Relaxed structures: LiBr

One point defect at a time was put into LiBr: Li vacancy; Br vacancy; Br interstitial. The perfect cell has 36 atoms. Its lattice was held, and the atoms relaxed.

LiBr (P63mc), relaxed in r2SCAN (VASP):
{"group": "P6_3mc", "cell": {"a": 4.141, "c": 6.673}, "sites": [["Br", "2b", "1/3", "2/3", 0.502], ["Li", "2b", "1/3", "2/3", 0.123]]}

A neutral Li vacancy in LiBr (P63mc), 36-atom cell, spin-polarized, relaxed in r2SCAN (VASP):
{"group": "R3m", "cell": {"a": 12.423, "c": 20.02}, "sites": [["Br", "3a", 0, 0, 0.2799], ["Br", "3a", 0, 0, 0.6106], ["Br", "3a", 0, 0, 0.9452], ["Br", "9b", 0.1086, 0.5543, 0.779], ["Br", "9b", 0.1105, 0.2209, 0.7784], ["Br", "9b", 0.1106, 0.5553, 0.1108], ["Br", "18c", 0.0017, 0.3341, 0.6121], ["Li", "3a", 0, 0, 0.4842], ["Li", "3a", 0, 0, 0.8198], ["Li", "9b", 0.1098, 0.5549, 0.9833], ["Li", "9b", 0.1102, 0.2204, 0.9869], ["Li", "9b", 0.1106, 0.2213, 0.6522], ["Li", "18c", 0.0024, 0.3344, 0.819]]}

A neutral Li vacancy in LiBr (P63mc), 36-atom cell, spin-polarized, relaxed in PBEsol (GPAW):
{"group": "R3m", "cell": {"a": 12.487, "c": 19.928}, "sites": [["Br", "3a", 0, 0, 0.282], ["Br", "3a", 0, 0, 0.6107], ["Br", "3a", 0, 0, 0.9446], ["Br", "9b", 0.1091, 0.2183, 0.1137], ["Br", "9b", 0.1099, 0.5549, 0.1117], ["Br", "9b", 0.1106, 0.2213, 0.7781], ["Br", "18c", 0.0015, 0.3346, 0.6124], ["Li", "3a", 0, 0, 0.4832], ["Li", "3a", 0, 0, 0.8182], ["Li", "9b", 0.1101, 0.2201, 0.9874], ["Li", "9b", 0.1104, 0.5552, 0.9832], ["Li", "9b", 0.1109, 0.2218, 0.651], ["Li", "18c", 0.0035, 0.3356, 0.8182]]}

A neutral Br vacancy in LiBr (P63mc), 36-atom cell, spin-polarized, relaxed in r2SCAN (VASP):
{"group": "R3m", "cell": {"a": 12.423, "c": 20.02}, "sites": [["Br", "3a", 0, 0, 0.6107], ["Br", "3a", 0, 0, 0.9457], ["Br", "9b", 0.1097, 0.2194, 0.1137], ["Br", "9b", 0.1104, 0.2208, 0.4426], ["Br", "9b", 0.1111, 0.5556, 0.4453], ["Br", "18c", 0.0001, 0.3316, 0.2787], ["Li", "3a", 0, 0, 0.1604], ["Li", "3a", 0, 0, 0.4843], ["Li", "3a", 0, 0, 0.8195], ["Li", "9b", 0.1047, 0.2095, 0.3152], ["Li", "9b", 0.1108, 0.2216, 0.6523], ["Li", "9b", 0.1109, 0.2218, 0.9866], ["Li", "18c", 0.0002, 0.3323, 0.4852]]}

A neutral Br vacancy in LiBr (P63mc), 36-atom cell, spin-polarized, relaxed in PBEsol (GPAW):
{"group": "R3m", "cell": {"a": 12.487, "c": 19.928}, "sites": [["Br", "3a", 0, 0, 0.6114], ["Br", "3a", 0, 0, 0.9458], ["Br", "9b", 0.1095, 0.2189, 0.1146], ["Br", "9b", 0.1105, 0.2209, 0.443], ["Br", "9b", 0.1111, 0.2222, 0.7787], ["Br", "18c", 0.0022, 0.3356, 0.9458], ["Li", "3a", 0, 0, 0.1612], ["Li", "3a", 0, 0, 0.4843], ["Li", "3a", 0, 0, 0.8185], ["Li", "9b", 0.1049, 0.2098, 0.3148], ["Li", "9b", 0.1109, 0.5555, 0.3181], ["Li", "9b", 0.1109, 0.2219, 0.9864], ["Li", "18c", 0.0003, 0.334, 0.1515]]}

A neutral Br interstitial in LiBr (P63mc), 36-atom cell, spin-polarized, relaxed in r2SCAN (VASP):
37
Lattice="0 -7.1725 6.6732 -6.2116 -3.5862 -6.6732 6.2116 -3.5862 -6.6732" pbc="T T T"
Br -1.962 -6.082 -10.067
Br 2.191 -6.048 -10.074
Br -0.074 -9.552 -9.968
Li 0.059 -9.654 -7.462
Li -2.043 -6.023 -7.52
Li 2.06 -5.973 -7.521
Br -1.939 -8.41 -6.745
Br 2.093 -8.366 -6.721
Br 0.003 -4.785 -6.678
Br 4.15 -4.804 -6.721
Br 0.121 -12.026 -6.639
Br -4.109 -5.045 -6.405
Li -2.061 -8.526 -4.176
Li 2.075 -8.332 -4.187
Li 4.11 -4.806 -4.187
Li 0.072 -11.997 -4.121
Li 0.009 -4.789 -4.111
Li -4.107 -4.957 -3.941
Br 0.144 -9.607 -3.394
Br -2.01 -6.15 -3.354
Br 0.179 -2.359 -3.354
Br 4.093 -9.507 -3.294
Br 2.083 -5.986 -3.33
Br -3.23 -10.091 -2.341
Li -2.159 -6.087 -0.882
Li 0.05 -2.262 -0.882
Li 0.052 -9.566 -0.847
Li 4.248 -9.571 -0.789
Li 2.1 -5.996 -0.74
Br -0.179 -4.68 -0.358
Br 2.172 -8.463 -0.071
Li -3.933 -9.685 0.046
Br -1.827 -8.267 0.268
Br 1.54 -5.672 2.108
Li -0.568 -4.455 2.162
Li 2.21 -8.3 2.497
Li -1.903 -8.312 2.732

A neutral Br interstitial in LiBr (P63mc), 36-atom cell, spin-polarized, relaxed in PBEsol (GPAW):
37
Lattice="0 -7.2093 6.6426 -6.2435 -3.6047 -6.6426 6.2435 -3.6047 -6.6426" pbc="T T T"
Br -1.993 -6.097 -10.051
Br 2.188 -6.071 -10.063
Br -0.084 -9.583 -9.925
Li -2.047 -6.033 -7.507
Li 2.074 -6.005 -7.503
Li 0.058 -9.7 -7.409
Br -1.951 -8.432 -6.726
Br 2.119 -8.409 -6.718
Br 0.014 -4.816 -6.672
Br 4.178 -4.842 -6.718
Br 0.122 -12.088 -6.619
Br -4.104 -5.066 -6.362
Li -2.101 -8.571 -4.158
Li 2.071 -8.371 -4.174
Li 4.122 -4.819 -4.174
Li 0.055 -12.049 -4.096
Li 0.015 -4.817 -4.108
Li -4.121 -4.98 -3.882
Br 0.119 -9.646 -3.409
Br 4.093 -9.557 -3.282
Br -2.004 -6.178 -3.334
Br 2.095 -6.017 -3.318
Br 0.185 -2.387 -3.334
Br -3.241 -10.146 -2.319
Li 0.037 -9.632 -0.865
Li -2.152 -6.146 -0.851
Li 0.083 -2.275 -0.851
Li 4.266 -9.622 -0.767
Li 2.124 -6.034 -0.72
Br -0.159 -4.716 -0.346
Br 2.163 -8.515 -0.084
Li -3.949 -9.737 0.097
Br -1.828 -8.334 0.281
Br 1.553 -5.704 2.074
Li -0.568 -4.48 2.182
Li 2.208 -8.316 2.484
Li -1.911 -8.362 2.761
